Relaxed structures: Ni3Sn4

Hydrostatic pressure was applied to Ni3Sn4. The atoms and the lattice relaxed at each pressure.

Ni3Sn4 (C2/m), relaxed in LDA (CP2K):
{"group": "C2/m", "cell": {"a": 11.972, "b": 3.997, "c": 5.139, "beta": 105.51}, "sites": [["Ni", "2a", 0, 0, 0], ["Ni", "4i", 0.2142, 0, 0.3388], ["Sn", "4i", 0.0711, 0.5, 0.3142], ["Sn", "4i", 0.172, 0, 0.8136]]}

Ni3Sn4 (C2/m), at 1.5 GPa, relaxed in PBE (VASP):
{"group": "C2/m", "cell": {"a": 12.247, "b": 4.079, "c": 5.25, "beta": 105.21}, "sites": [["Ni", "2a", 0, 0, 0], ["Ni", "4i", 0.2159, 0, 0.3358], ["Sn", "4i", 0.0722, 0.5, 0.3128], ["Sn", "4i", 0.1713, 0, 0.8113]]}

Ni3Sn4 (C2/m), at 1.5 GPa, relaxed in LDA (CP2K):
{"group": "C2/m", "cell": {"a": 11.925, "b": 3.981, "c": 5.122, "beta": 105.57}, "sites": [["Ni", "2a", 0, 0, 0], ["Ni", "4i", 0.2143, 0, 0.3385], ["Sn", "4i", 0.0709, 0.5, 0.3143], ["Sn", "4i", 0.1719, 0, 0.8133]]}

Ni3Sn4 (C2/m), at 3 GPa, relaxed in PBE (VASP):
{"group": "C2/m", "cell": {"a": 12.188, "b": 4.061, "c": 5.229, "beta": 105.33}, "sites": [["Ni", "2a", 0, 0, 0], ["Ni", "4i", 0.2158, 0, 0.3355], ["Sn", "4i", 0.072, 0.5, 0.313], ["Sn", "4i", 0.1712, 0, 0.8108]]}

Ni3Sn4 (C2/m), at 3 GPa, relaxed in LDA (CP2K):
{"group": "C2/m", "cell": {"a": 11.878, "b": 3.965, "c": 5.106, "beta": 105.66}, "sites": [["Ni", "2a", 0, 0, 0], ["Ni", "4i", 0.2144, 0, 0.3381], ["Sn", "4i", 0.0707, 0.5, 0.3144], ["Sn", "4i", 0.1718, 0, 0.8129]]}

Ni3Sn4 (C2/m), at 6 GPa, relaxed in PBE (VASP):
{"group": "C2/m", "cell": {"a": 12.083, "b": 4.028, "c": 5.192, "beta": 105.53}, "sites": [["Ni", "2a", 0, 0, 0], ["Ni", "4i", 0.2158, 0, 0.335], ["Sn", "4i", 0.0715, 0.5, 0.3133], ["Sn", "4i", 0.1709, 0, 0.81]]}

Ni3Sn4 (C2/m), at 6 GPa, relaxed in LDA (CP2K):
{"group": "C2/m", "cell": {"a": 11.791, "b": 3.939, "c": 5.075, "beta": 105.82}, "sites": [["Ni", "2a", 0, 0, 0], ["Ni", "4i", 0.2143, 0, 0.3375], ["Sn", "4i", 0.0704, 0.5, 0.3148], ["Sn", "4i", 0.1716, 0, 0.8121]]}
